Relaxed structures: CaYSn2

The amount of La in CaYSn2 was varied, by putting it in place of one Y atom in cells of 40 and 16 atoms. In each cell the atoms and the lattice relaxed.

CaYSn2 (P4/mmm), relaxed in r2SCAN (our DFT code):
{"group": "P4/mmm", "cell": {"a": 3.511, "c": 8.852}, "sites": [["Ca", "1a", 0, 0, 0], ["Sn", "2h", 0.5, 0.5, 0.2559], ["Y", "1b", 0, 0, 0.5]]}

CaYSn2 (P4/mmm), relaxed in PBEsol (VASP):
{"group": "P4/mmm", "cell": {"a": 3.457, "c": 8.791}, "sites": [["Ca", "1a", 0, 0, 0], ["Sn", "2h", 0.5, 0.5, 0.2559], ["Y", "1b", 0, 0, 0.5]]}

CaYSn2 (P4/mmm), relaxed in PBEsol+D3(BJ) (our DFT code):
{"group": "P4/mmm", "cell": {"a": 3.392, "c": 8.69}, "sites": [["Ca", "1a", 0, 0, 0], ["Sn", "2h", 0.5, 0.5, 0.2541], ["Y", "1b", 0, 0, 0.5]]}

CaYSn2 (P4/mmm), relaxed in r2SCAN+SOC (our DFT code):
{"group": "P4/mmm", "cell": {"a": 3.512, "c": 8.84}, "sites": [["Ca", "1a", 0, 0, 0], ["Sn", "2h", 0.5, 0.5, 0.2559], ["Y", "1b", 0, 0, 0.5]]}

CaYSn2 (P4/mmm), relaxed in HSE06 (our DFT code):
{"group": "P4/mmm", "cell": {"a": 3.508, "c": 8.882}, "sites": [["Ca", "1a", 0, 0, 0], ["Sn", "2h", 0.5, 0.5, 0.2571], ["Y", "1b", 0, 0, 0.5]]}

CaYSn2 (P4/mmm), relaxed in BLYP (SIESTA):
{"group": "P4/mmm", "cell": {"a": 3.618, "c": 8.96}, "sites": [["Ca", "1a", 0, 0, 0], ["Sn", "2h", 0.5, 0.5, 0.2558], ["Y", "1b", 0, 0, 0.5]]}

La substituting for Y in CaYSn2 (P4/mmm), 10% La, relaxed in r2SCAN (our DFT code):
{"group": "I4/m", "cell": {"a": 11.122, "c": 17.736}, "sites": [["Ca", "4e", 0, 0, 0.2555], ["Ca", "16i", 0.0976, 0.701, 0.2517], ["La", "2b", 0, 0, 0.5], ["Sn", "8g", 0, 0.5, 0.1226], ["Sn", "16i", 0.1005, 0.1971, 0.1229], ["Sn", "16i", 0.1062, 0.2093, 0.3775], ["Y", "2a", 0, 0, 0], ["Y", "8h", 0.0985, 0.7021, 0], ["Y", "8h", 0.0993, 0.6975, 0.5]]}

La substituting for Y in CaYSn2 (P4/mmm), 10% La, relaxed in PBEsol (VASP):
{"group": "I4/m", "cell": {"a": 10.938, "c": 17.618}, "sites": [["Ca", "4e", 0, 0, 0.2545], ["Ca", "16i", 0.098, 0.7009, 0.2514], ["La", "2b", 0, 0, 0.5], ["Sn", "8g", 0, 0.5, 0.1226], ["Sn", "16i", 0.1002, 0.1976, 0.1229], ["Sn", "16i", 0.1051, 0.2078, 0.3774], ["Y", "2a", 0, 0, 0], ["Y", "8h", 0.099, 0.7016, 0], ["Y", "8h", 0.0997, 0.6976, 0.5]]}

La substituting for Y in CaYSn2 (P4/mmm), 10% La, relaxed in PBEsol+D3(BJ) (our DFT code):
{"group": "I4/m", "cell": {"a": 10.717, "c": 17.44}, "sites": [["Ca", "4e", 0, 0, 0.254], ["Ca", "16i", 0.0979, 0.701, 0.2513], ["La", "2b", 0, 0, 0.5], ["Sn", "8g", 0, 0.5, 0.1234], ["Sn", "16i", 0.1004, 0.1981, 0.1237], ["Sn", "16i", 0.1048, 0.2072, 0.3765], ["Y", "2a", 0, 0, 0], ["Y", "8h", 0.0989, 0.7014, 0], ["Y", "8h", 0.0997, 0.6982, 0.5]]}

La substituting for Y in CaYSn2 (P4/mmm), 10% La, relaxed in r2SCAN+SOC (our DFT code):
{"group": "I4/m", "cell": {"a": 11.127, "c": 17.713}, "sites": [["Ca", "4e", 0, 0, 0.2556], ["Ca", "16i", 0.0976, 0.701, 0.2517], ["La", "2b", 0, 0, 0.5], ["Sn", "8g", 0, 0.5, 0.1226], ["Sn", "16i", 0.1005, 0.197, 0.123], ["Sn", "16i", 0.1062, 0.2093, 0.3775], ["Y", "2a", 0, 0, 0], ["Y", "8h", 0.0984, 0.7021, 0], ["Y", "8h", 0.0993, 0.6975, 0.5]]}

La substituting for Y in CaYSn2 (P4/mmm), 10% La, relaxed in HSE06 (our DFT code):
{"group": "I4/m", "cell": {"a": 11.107, "c": 17.809}, "sites": [["Ca", "4e", 0, 0, 0.2551], ["Ca", "16i", 0.0979, 0.7009, 0.2514], ["La", "2b", 0, 0, 0.5], ["Sn", "8g", 0, 0.5, 0.1221], ["Sn", "16i", 0.1003, 0.1975, 0.1222], ["Sn", "16i", 0.1061, 0.2085, 0.378], ["Y", "2a", 0, 0, 0], ["Y", "8h", 0.0989, 0.6971, 0.5], ["Y", "8h", 0.0991, 0.7023, 0]]}

La substituting for Y in CaYSn2 (P4/mmm), 10% La, relaxed in BLYP (SIESTA):
{"group": "I4/m", "cell": {"a": 11.504, "c": 17.878}, "sites": [["Ca", "4e", 0, 0, 0.2557], ["Ca", "16i", 0.0981, 0.7008, 0.2518], ["La", "2b", 0, 0, 0.5], ["Sn", "8g", 0, 0.5, 0.1226], ["Sn", "16i", 0.0992, 0.197, 0.123], ["Sn", "16i", 0.1061, 0.209, 0.3774], ["Y", "2a", 0, 0, 0], ["Y", "8h", 0.0996, 0.6954, 0.5], ["Y", "8h", 0.1, 0.7025, 0]]}

La substituting for Y in CaYSn2 (P4/mmm), 25% La, relaxed in r2SCAN (our DFT code):
{"group": "I4/mmm", "cell": {"a": 7.019, "c": 17.966}, "sites": [["Ca", "4d", 0, 0.5, 0.25], ["Ca", "4e", 0, 0, 0.2365], ["La", "2a", 0, 0, 0], ["Sn", "16m", 0.2328, 0.2328, 0.3757], ["Y", "2b", 0, 0, 0.5], ["Y", "4c", 0, 0.5, 0]]}

La substituting for Y in CaYSn2 (P4/mmm), 25% La, relaxed in PBEsol (VASP):
{"group": "I4/mmm", "cell": {"a": 6.904, "c": 17.845}, "sites": [["Ca", "4d", 0, 0.5, 0.25], ["Ca", "4e", 0, 0, 0.2385], ["La", "2a", 0, 0, 0], ["Sn", "16m", 0.2353, 0.2353, 0.3759], ["Y", "2b", 0, 0, 0.5], ["Y", "4c", 0, 0.5, 0]]}

La substituting for Y in CaYSn2 (P4/mmm), 25% La, relaxed in PBEsol+D3(BJ) (our DFT code):
{"group": "I4/mmm", "cell": {"a": 6.768, "c": 17.633}, "sites": [["Ca", "4d", 0, 0.5, 0.25], ["Ca", "4e", 0, 0, 0.2395], ["La", "2a", 0, 0, 0], ["Sn", "16m", 0.2366, 0.2366, 0.3751], ["Y", "2b", 0, 0, 0.5], ["Y", "4c", 0, 0.5, 0]]}

La substituting for Y in CaYSn2 (P4/mmm), 25% La, relaxed in r2SCAN+SOC (our DFT code):
{"group": "I4/mmm", "cell": {"a": 7.022, "c": 17.947}, "sites": [["Ca", "4d", 0, 0.5, 0.25], ["Ca", "4e", 0, 0, 0.2365], ["La", "2a", 0, 0, 0], ["Sn", "16m", 0.2328, 0.2328, 0.3757], ["Y", "2b", 0, 0, 0.5], ["Y", "4c", 0, 0.5, 0]]}

La substituting for Y in CaYSn2 (P4/mmm), 25% La, relaxed in HSE06 (our DFT code):
{"group": "I4/mmm", "cell": {"a": 7.011, "c": 18.037}, "sites": [["Ca", "4d", 0, 0.5, 0.25], ["Ca", "4e", 0, 0, 0.2366], ["La", "2a", 0, 0, 0], ["Sn", "16m", 0.233, 0.233, 0.3763], ["Y", "2b", 0, 0, 0.5], ["Y", "4c", 0, 0.5, 0]]}

La substituting for Y in CaYSn2 (P4/mmm), 25% La, relaxed in BLYP (SIESTA):
{"group": "I4/mmm", "cell": {"a": 7.243, "c": 18.204}, "sites": [["Ca", "4d", 0, 0.5, 0.25], ["Ca", "4e", 0, 0, 0.2384], ["La", "2a", 0, 0, 0], ["Sn", "16m", 0.2349, 0.2349, 0.3755], ["Y", "2b", 0, 0, 0.5], ["Y", "4c", 0, 0.5, 0]]}
